Relaxed structures: BiI

In BiI, every Bi atom was replaced by Al or Ga. Each began in the structure of BiI, and the atoms and the lattice relaxed within its symmetry.

BiI (C2/m), relaxed in rev-vdW-DF2 (VASP):
{"group": "C2/m", "cell": {"a": 14.535, "b": 4.402, "c": 20.132, "beta": 92.76}, "sites": [["Bi", "4i", 0.0006, 0, 0.8956], ["Bi", "4i", 0.0522, 0, 0.2545], ["Bi", "4i", 0.1957, 0.5, 0.243], ["Bi", "4i", 0.2447, 0.5, 0.3937], ["I", "4i", 0.1076, 0, 0.4403], ["I", "4i", 0.1102, 0.5, 0.6347], ["I", "4i", 0.1368, 0.5, 0.0582], ["I", "4i", 0.1395, 0.5, 0.8522]]}

AlI (C2/m), unstable to distortion according to a learned potential, relaxed in rev-vdW-DF2 (VASP):
{"group": "C2/m", "cell": {"a": 14.017, "b": 3.888, "c": 18.836, "beta": 102.16}, "sites": [["Al", "4i", 0.0232, 0, 0.8551], ["Al", "4i", 0.1005, 0, 0.7404], ["Al", "4i", 0.2026, 0, 0.3941], ["Al", "4i", 0.2265, 0.5, 0.7243], ["I", "4i", 0.0381, 0.5, 0.3576], ["I", "4i", 0.1223, 0.5, 0.9478], ["I", "4i", 0.146, 0.5, 0.1722], ["I", "4i", 0.1511, 0, 0.5366]]}

AlI (C2/m), unstable to distortion according to a learned potential, relaxed in LDA (CP2K):
{"group": "C2/m", "cell": {"a": 13.798, "b": 3.821, "c": 18.668, "beta": 102.86}, "sites": [["Al", "4i", 0.0251, 0, 0.8553], ["Al", "4i", 0.1008, 0, 0.7409], ["Al", "4i", 0.2035, 0, 0.3939], ["Al", "4i", 0.2276, 0.5, 0.7243], ["I", "4i", 0.0371, 0.5, 0.3575], ["I", "4i", 0.123, 0.5, 0.9493], ["I", "4i", 0.1444, 0.5, 0.1726], ["I", "4i", 0.1513, 0, 0.537]]}

GaI (C2/m), unstable to distortion according to a learned potential, relaxed in rev-vdW-DF2 (VASP):
{"group": "C2/m", "cell": {"a": 15.734, "b": 4.32, "c": 16.17, "beta": 97.56}, "sites": [["Ga", "4i", 0.0473, 0, 0.1825], ["Ga", "4i", 0.0751, 0, 0.6998], ["Ga", "4i", 0.1758, 0.5, 0.7786], ["Ga", "4i", 0.2028, 0, 0.3466], ["I", "4i", 0.0441, 0.5, 0.3737], ["I", "4i", 0.072, 0.5, 0.9095], ["I", "4i", 0.1743, 0, 0.5655], ["I", "4i", 0.2047, 0.5, 0.1472]]}

GaI (C2/m), unstable to distortion according to a learned potential, relaxed in LDA (CP2K):
{"group": "C2/m", "cell": {"a": 15.2, "b": 4.187, "c": 16.049, "beta": 98.39}, "sites": [["Ga", "4i", 0.0503, 0, 0.1902], ["Ga", "4i", 0.0752, 0, 0.7012], ["Ga", "4i", 0.1724, 0.5, 0.7789], ["Ga", "4i", 0.202, 0, 0.3324], ["I", "4i", 0.0474, 0.5, 0.3753], ["I", "4i", 0.0678, 0.5, 0.9068], ["I", "4i", 0.1788, 0, 0.5723], ["I", "4i", 0.2034, 0.5, 0.1451]]}
